PbGeSi10 (Cm)

This crystal was built from SnGeSi10 (Cm; itself made from Si by substitution) by replacing Sn by Pb.

How was it computed?
VASP relaxed the cell in PBE, with PBE PAW potentials (Si, Ge_d, Pb_d), a 520 eV cutoff, Gaussian smearing of 0.1 eV. That geometry also served for r2SCAN (VASP). A copy was also relaxed with the machine-learned potential MACE-MPA-0.

Computing times, on virtual CPUs of a shared server
Method | k-points | One run
PBE (VASP) | 8×5×8 | 2.4 min on 6 CPUs
r2SCAN (VASP) | 8×5×8 | 3.5 min on 4 CPUs
MACE-MPA-0 | n/a | under 1 s on 1 CPU
One run is the wall time to compute the 12-atom cell from scratch, at fixed geometry with those k-points, plus any analysis of its bands, orbitals and charges, which differs between methods.

Spin-orbit coupling is left out of the properties listed below, though the crystal holds Pb.

Where are the atoms?
The crystal is monoclinic, Cm (No. 8), with a = 20.637 Å, b = 3.957 Å, c = 6.879 Å, β = 109.4°. Its sites are Si 2a (0.6329, 0, 0.657), 2a (0.2927, 0, 0.958), 2a (0.7528, 0, 0.757), 2a (0.9468, 0, 0.282), 2a (0.4134, 0, 0.080), 2a (0.1299, 0, 0.108), 2a (0.5862, 0, 0.919), 2a (0.7898, 0, 0.459), 2a (0.2522, 0, 0.248), 2a (0.9126, 0, 0.579); Ge 2a (0.4588, 0, 0.790); Pb 2a (0.0820, 0, 0.414).

What does the calculation predict?
Method | Band gap (eV) | Formation energy (eV/atom) | Volume per atom (Å³) | Bulk modulus (GPa)
PBE | 0.00 | 0.123 | 22.08 | n/a
MACE-MPA-0 | n/a | 0.120 | 22.06 | 74
r2SCAN | 0.13 | n/a | n/a | n/a

It has no band gap in PBE.

What is known of its stability?
At 0 K, MACE-MPA-0 finds no imaginary vibration in a supercell of 48 atoms. In PBE it is unstable against its elements.